Crystal record: Ba4IrH5 (Cm)

This crystal was modelled from Mg4IrH5 (Cm) by replacing Mg by Ba.

How was it computed?
The geometry is from r2SCAN (our DFT code, 500 eV cutoff) under symmetry constraints. Values from PBEsol (our DFT code) and the machine-learned potential PET-OMAD-S follow a separate relaxation.

Computing times, on virtual CPUs of a shared AMD EPYC server
Method | k-points | One run
r2SCAN (our DFT code) | 6×6×6 | 1.9 min on 1 CPU
r2SCAN (VASP) | 6×6×6 | not given
PBEsol (our DFT code) | 6×6×6 | 75 s on 1 CPU
SCAN (GPAW) | 6×6×6 | not given
MGGAC (VASP) | 6×6×6 | not given
HSE06 (our DFT code) | 4×4×3 | 48 s on 2 CPUs
PET-OMAD-S | n/a | under 1 s on 1 CPU
One run is the wall time to compute the 10-atom cell from scratch, at fixed geometry with those k-points, plus any analysis of its bands, orbitals and charges, which differs between methods.

The cell's proportions changed by 25% as it relaxed. The density of states is a broadened average over interpolated bands, and can be 20% or more from the value at the Fermi level itself.

Where are the atoms?
The crystal is monoclinic (Cm). Its primitive cell in extended XYZ format, in Å:
10
Lattice="-5.7849 -5.6782 0.0314 8.0872 0.5521 0.0314 -0.0829 0.1846 5.4733" pbc="T T T"
H 1.723 -3.837 1.515
H 1.657 -3.688 4.002
H 0.347 -0.772 3.976
H -1.435 -3.253 5.496
H 3.385 -1.089 5.496
Ba -4.128 -4.474 5.493
Ba 6.087 0.114 5.493
Ba -0.657 -2.993 2.733
Ba 2.673 -1.498 2.733
Ir 2.175 -4.842 2.799

What is known of its stability?
At 0 K, PBEsol finds no imaginary vibration at the zone centre.

What does the calculation predict?
Property | r2SCAN | PBEsol | PET-OMAD-S
Formation energy (eV/atom) | −0.504 | −0.446 | −0.430
Volume per atom (Å³) | 23.40 | 22.00 | 22.37
Bulk modulus (GPa) | n/a | 28 | 31
Density of states at E_F (states/eV per atom) | 0.27 | 0.29 | n/a
Shear modulus (GPa) | n/a | 14 | 30
Debye temperature from elasticity (K) | n/a | 188 | 269
Highest phonon at Γ (cm⁻¹) | n/a | 1837 | 1895

It has no band gap in r2SCAN.